HfZr2VO8 (P-4m2)

HfZr2VO8 was built from HfZr2TiO8 (P-4m2; itself made from HfO2 by substitution) by replacing Ti by V.

Method
The geometry is from PBEsol (VASP, 520 eV cutoff) under symmetry constraints. Values from the machine-learned potential PET-OMat-S follow a separate relaxation.

Computing times, on virtual CPUs of a shared server
Method | k-points | One run
PBEsol (VASP) | 8×8×3 | 4.5 min on 2 CPUs
PET-OMat-S | n/a | under 1 s on 1 CPU
One run is the wall time to compute the 12-atom cell from scratch, at fixed geometry with those k-points, plus any analysis of its bands, orbitals and charges, which differs between methods.

A machine-learned potential finds that this structure, once disturbed, distorts and gains at least 57 meV per atom. PBEsol often misses the gap of magnetic compounds like this one. Bulk HfZr2VO8 was computed with parallel spins. At its relaxed geometry under PBEsol, one antiparallel start ends about 85 meV per magnetic atom higher, and no other order was tried.

Properties
Formation energy (eV/atom): PBEsol gives −3.188
Spin moment per atom (μB): PBEsol gives 0.08
Volume per atom (Å³): PBEsol gives 10.52, PET-OMat-S gives 11.04

It has no band gap in PBEsol.

Stability
At 0 K, PET-OMat-S finds it unstable, with imaginary vibration at the zone centre (down to 104i cm⁻¹).

Structure
The crystal is tetragonal (P-4m2). Its primitive cell in JSON:
{"lattice_angstrom": [[3.5172, 0.0, 0.0], [0.0, 3.5172, 0.0], [0.0, 0.0, 10.2094]], "species": ["O", "O", "O", "O", "O", "O", "O", "O", "V", "Zr", "Zr", "Hf"], "fractional": [[0.0, 0.5, 0.3573], [0.5, 0.0, 0.4107], [0.5, 0.0, 0.1517], [0.0, 0.5, 0.1012], [0.0, 0.5, 0.8483], [0.5, 0.0, 0.8988], [0.5, 0.0, 0.6427], [0.0, 0.5, 0.5893], [0.0, 0.0, 0.5], [0.5, 0.5, 0.2552], [0.5, 0.5, 0.7448], [0.0, 0.0, 0.0]]}